Relaxed structures: AgAl5

In AgAl5, every Ag atom was replaced by Cu, Ru or Pt. Each began in the structure of AgAl5, and the atoms and the lattice relaxed within its symmetry.

AgAl5 (P-3m1), relaxed in LDA (Quantum ESPRESSO):
{"group": "P-3m1", "cell": {"a": 2.847, "c": 13.526}, "sites": [["Ag", "1a", 0, 0, 0], ["Al", "1b", 0, 0, 0.5], ["Al", "2d", "1/3", "2/3", 0.1636], ["Al", "2d", "1/3", "2/3", 0.6691]]}

AgAl5 (P-3m1), relaxed in OFR2 (VASP):
{"group": "P-3m1", "cell": {"a": 2.852, "c": 13.643}, "sites": [["Ag", "1a", 0, 0, 0], ["Al", "1b", 0, 0, 0.5], ["Al", "2d", "1/3", "2/3", 0.1653], ["Al", "2d", "1/3", "2/3", 0.6679]]}

CuAl5 (P-3m1), relaxed in LDA (Quantum ESPRESSO):
{"group": "P-3m1", "cell": {"a": 2.797, "c": 13.133}, "sites": [["Al", "1b", 0, 0, 0.5], ["Al", "2d", "1/3", "2/3", 0.1485], ["Al", "2d", "1/3", "2/3", 0.6767], ["Cu", "1a", 0, 0, 0]]}

CuAl5 (P-3m1), relaxed in r2SCAN+SOC (our DFT code):
{"group": "P-3m1", "cell": {"a": 2.809, "c": 13.264}, "sites": [["Al", "1b", 0, 0, 0.5], ["Al", "2d", "1/3", "2/3", 0.1509], ["Al", "2d", "1/3", "2/3", 0.6751], ["Cu", "1a", 0, 0, 0]]}

CuAl5 (P-3m1), relaxed in OFR2 (VASP):
{"group": "P-3m1", "cell": {"a": 2.805, "c": 13.225}, "sites": [["Al", "1b", 0, 0, 0.5], ["Al", "2d", "1/3", "2/3", 0.1504], ["Al", "2d", "1/3", "2/3", 0.6756], ["Cu", "1a", 0, 0, 0]]}

RuAl5 (P-3m1), relaxed in LDA (Quantum ESPRESSO):
{"group": "P-3m1", "cell": {"a": 2.832, "c": 13.053}, "sites": [["Al", "1b", 0, 0, 0.5], ["Al", "2d", "1/3", "2/3", 0.1466], ["Al", "2d", "1/3", "2/3", 0.6767], ["Ru", "1a", 0, 0, 0]]}

RuAl5 (P-3m1), relaxed in r2SCAN+SOC (our DFT code):
{"group": "P-3m1", "cell": {"a": 2.847, "c": 13.139}, "sites": [["Al", "1b", 0, 0, 0.5], ["Al", "2d", "1/3", "2/3", 0.1474], ["Al", "2d", "1/3", "2/3", 0.6761], ["Ru", "1a", 0, 0, 0]]}

RuAl5 (P-3m1), relaxed in OFR2 (VASP):
{"group": "P-3m1", "cell": {"a": 2.841, "c": 13.127}, "sites": [["Al", "1b", 0, 0, 0.5], ["Al", "2d", "1/3", "2/3", 0.1475], ["Al", "2d", "1/3", "2/3", 0.6763], ["Ru", "1a", 0, 0, 0]]}

PtAl5 (P-3m1), relaxed in LDA (Quantum ESPRESSO):
{"group": "P-3m1", "cell": {"a": 2.868, "c": 13.009}, "sites": [["Al", "1b", 0, 0, 0.5], ["Al", "2d", "1/3", "2/3", 0.1528], ["Al", "2d", "1/3", "2/3", 0.6743], ["Pt", "1a", 0, 0, 0]]}

PtAl5 (P-3m1), relaxed in r2SCAN+SOC (our DFT code):
{"group": "P-3m1", "cell": {"a": 2.879, "c": 13.109}, "sites": [["Al", "1b", 0, 0, 0.5], ["Al", "2d", "1/3", "2/3", 0.1535], ["Al", "2d", "1/3", "2/3", 0.6737], ["Pt", "1a", 0, 0, 0]]}

PtAl5 (P-3m1), relaxed in OFR2 (VASP):
{"group": "P-3m1", "cell": {"a": 2.876, "c": 13.073}, "sites": [["Al", "1b", 0, 0, 0.5], ["Al", "2d", "1/3", "2/3", 0.1537], ["Al", "2d", "1/3", "2/3", 0.6734], ["Pt", "1a", 0, 0, 0]]}

CuAl5 (P-3m1), held on the lattice of AgAl5, relaxed in r2SCAN (our DFT code):
{"group": "P-3m1", "cell": {"a": 2.859, "c": 13.684}, "sites": [["Al", "1b", 0, 0, 0.5], ["Al", "2d", "1/3", "2/3", 0.1492], ["Al", "2d", "1/3", "2/3", 0.6767], ["Cu", "1a", 0, 0, 0]]}

CuAl5 (P-3m1), held on the lattice of AgAl5, relaxed in PBEsol (our DFT code):
{"group": "P-3m1", "cell": {"a": 2.867, "c": 13.681}, "sites": [["Al", "1b", 0, 0, 0.5], ["Al", "2d", "1/3", "2/3", 0.1475], ["Al", "2d", "1/3", "2/3", 0.678], ["Cu", "1a", 0, 0, 0]]}

CuAl5 (P-3m1), held on the lattice of AgAl5, relaxed in LDA (Quantum ESPRESSO):
{"group": "P-3m1", "cell": {"a": 2.847, "c": 13.525}, "sites": [["Al", "1b", 0, 0, 0.5], ["Al", "2d", "1/3", "2/3", 0.1463], ["Al", "2d", "1/3", "2/3", 0.6788], ["Cu", "1a", 0, 0, 0]]}

CuAl5 (P-3m1), held on the lattice of AgAl5, relaxed in r2SCAN+SOC (our DFT code):
{"group": "P-3m1", "cell": {"a": 2.859, "c": 13.679}, "sites": [["Al", "1b", 0, 0, 0.5], ["Al", "2d", "1/3", "2/3", 0.1492], ["Al", "2d", "1/3", "2/3", 0.6766], ["Cu", "1a", 0, 0, 0]]}

CuAl5 (P-3m1), held on the lattice of AgAl5, relaxed in OFR2 (VASP):
{"group": "P-3m1", "cell": {"a": 2.852, "c": 13.644}, "sites": [["Al", "1b", 0, 0, 0.5], ["Al", "2d", "1/3", "2/3", 0.1488], ["Al", "2d", "1/3", "2/3", 0.6768], ["Cu", "1a", 0, 0, 0]]}
